Relaxed structures: Si

One point defect at a time was put into pure Si: Si vacancy (site 3 of 4); Si vacancy (site 4 of 4); F interstitial. The perfect cell has 46 atoms. Its lattice was held, and the atoms relaxed.

A neutral Si vacancy (site 3 of 4) in Si (I-43m), 46-atom cell, spin-polarized, relaxed in PBE (VASP):
{"group": "R3m", "cell": {"a": 14.293, "c": 17.505}, "sites": [["Si", "3a", 0, 0, 0.5113], ["Si", "3a", 0, 0, 0.8626], ["Si", "3a", 0, 0, 0.9983], ["Si", "9b", 0.0385, 0.5193, 0.6028], ["Si", "9b", 0.0451, 0.5225, 0.1032], ["Si", "9b", 0.084, 0.1681, 0.3248], ["Si", "9b", 0.0905, 0.1809, 0.0438], ["Si", "9b", 0.0911, 0.1821, 0.8233], ["Si", "9b", 0.0912, 0.1824, 0.5481], ["Si", "18c", 0.0823, 0.4136, 0.4171], ["Si", "18c", 0.0884, 0.4211, 0.9164], ["Si", "18c", 0.128, 0.4242, 0.2861], ["Si", "18c", 0.1302, 0.4295, 0.7847]]}

A neutral Si vacancy (site 4 of 4) in Si (I-43m), 46-atom cell, relaxed in PBE (VASP):
{"group": "P-4", "cell": {"a": 10.107, "c": 10.107}, "sites": [["Si", "1a", 0, 0, 0], ["Si", "1b", 0, 0, 0.5], ["Si", "1c", 0.5, 0.5, 0], ["Si", "2g", 0, 0.5, 0.2563], ["Si", "4h", 0.0034, 0.2484, 0.7477], ["Si", "4h", 0.0791, 0.856, 0.1685], ["Si", "4h", 0.0808, 0.5877, 0.8932], ["Si", "4h", 0.0868, 0.4165, 0.607], ["Si", "4h", 0.0915, 0.1475, 0.338], ["Si", "4h", 0.1302, 0.6362, 0.1151], ["Si", "4h", 0.1537, 0.3725, 0.3877], ["Si", "4h", 0.248, 0.4993, 0.7554], ["Si", "4h", 0.3542, 0.5912, 0.1574], ["Si", "4h", 0.3834, 0.4321, 0.3288]]}

A neutral F interstitial in Si (I-43m), 46-atom cell, relaxed in PBE (VASP):
{"group": "R3m", "cell": {"a": 14.293, "c": 17.505}, "sites": [["F", "3a", 0, 0, 0.7233], ["Si", "3a", 0, 0, 0.0009], ["Si", "3a", 0, 0, 0.3658], ["Si", "3a", 0, 0, 0.5014], ["Si", "3a", 0, 0, 0.8212], ["Si", "9b", 0.0373, 0.5187, 0.6068], ["Si", "9b", 0.0388, 0.5194, 0.1055], ["Si", "9b", 0.0898, 0.1795, 0.0462], ["Si", "9b", 0.0905, 0.1809, 0.5466], ["Si", "9b", 0.0908, 0.1815, 0.3263], ["Si", "9b", 0.0939, 0.1878, 0.8271], ["Si", "18c", 0.0006, 0.2517, 0.7509], ["Si", "18c", 0.0008, 0.2502, 0.2512], ["Si", "18c", 0.1299, 0.429, 0.287], ["Si", "18c", 0.1304, 0.4296, 0.7867]]}
